Relaxed structures: Mg5S4Te

One point defect at a time was put into Mg5S4Te: Mg vacancy (site 2 of 3); Mg vacancy (site 3 of 3); Cu interstitial. The perfect cell has 30 atoms. Its lattice was held, and the atoms relaxed.

A neutral Mg vacancy (site 2 of 3) in Mg5S4Te (R-3m), 30-atom cell, relaxed in PBEsol (VASP):
29
Lattice="0 6.5244 0 5.6503 -3.2622 0 -1.8834 -1.0874 -15.4096" pbc="T T T"
Mg -0.015 0.009 -13.362
Mg 3.781 0.008 -13.376
Mg 1.884 3.245 -13.362
S 3.758 -2.161 -12.096
S 1.891 1.073 -12.096
S 0.002 4.35 -12.096
Mg 1.873 -1.094 -10.461
Mg 0.01 2.169 -10.46
Mg 3.767 2.186 -10.46
S -0.002 0.001 -9.197
S 3.768 0 -9.163
S 1.883 3.26 -9.197
Mg 3.768 -2.128 -7.547
Mg 1.925 1.064 -7.547
Mg -0.043 4.325 -7.547
S 1.81 -1.13 -6.286
S 0.073 2.132 -6.284
S 3.767 2.259 -6.284
Mg 0 0 -4.918
Mg 1.883 3.263 -4.918
S 3.767 -2.269 -3.31
S 1.802 1.135 -3.31
S 0.083 4.397 -3.308
Mg 1.952 -1.048 -2.222
Mg 3.767 2.097 -2.222
Mg -0.067 2.213 -2.222
Te 0 0.005 -0.002
Te 3.764 -0.002 -0.011
Te 1.888 3.26 -0.002

A neutral Mg vacancy (site 3 of 3) in Mg5S4Te (R-3m), 30-atom cell, relaxed in PBEsol (VASP):
{"group": "C2/m", "cell": {"a": 6.524, "b": 11.301, "c": 15.562, "beta": 98.03}, "sites": [["Mg", "4h", 0, 0.3335, 0.5], ["Mg", "4i", 0.1194, 0.5, 0.3274], ["Mg", "4i", 0.2145, 0, 0.1375], ["Mg", "8j", 0.1041, 0.1619, 0.3274], ["Mg", "8j", 0.2115, 0.3324, 0.1368], ["S", "4i", 0.0949, 0, 0.784], ["S", "4i", 0.1847, 0.5, 0.5964], ["S", "8j", 0.095, 0.3331, 0.7863], ["S", "8j", 0.2056, 0.1736, 0.5961], ["Te", "2b", 0, 0.5, 0], ["Te", "4g", 0, 0.1652, 0]]}

A neutral Cu interstitial in Mg5S4Te (R-3m), 30-atom cell, relaxed in PBEsol (VASP):
31
Lattice="0 6.5244 0 5.6503 -3.2622 0 -1.8834 -1.0874 -15.4096" pbc="T T T"
Te 1.882 -0.958 -15.36
Te -0.112 2.11 -15.356
Te -1.772 5.372 -15.36
Mg -0.001 -0.001 -13.451
Mg 3.766 0 -13.451
Mg 1.883 3.262 -13.491
S 3.757 -2.18 -12.075
S 1.883 1.097 -12.076
S 0.008 4.344 -12.076
Mg 1.883 -1.09 -10.597
Mg 0.002 2.176 -10.597
Mg 3.764 2.176 -10.597
S 0.001 -0.001 -9.163
S 3.767 0.001 -9.163
S 1.882 3.261 -9.156
Mg 3.767 -2.175 -7.724
Mg 1.884 1.087 -7.72
Mg 0 4.35 -7.72
S 1.888 -1.089 -6.252
S -0.004 2.172 -6.252
S 3.768 2.179 -6.252
Mg -0.01 0.007 -4.845
Mg 3.768 -0.012 -4.845
Mg 1.895 3.269 -4.845
S 1.884 1.089 -3.369
S 0.002 4.35 -3.369
S 3.769 -2.174 -3.291
Mg 1.751 -1.01 -1.955
Mg 3.768 2.021 -1.955
Mg 0.133 2.252 -1.953
Cu 3.765 -2.176 -0.872
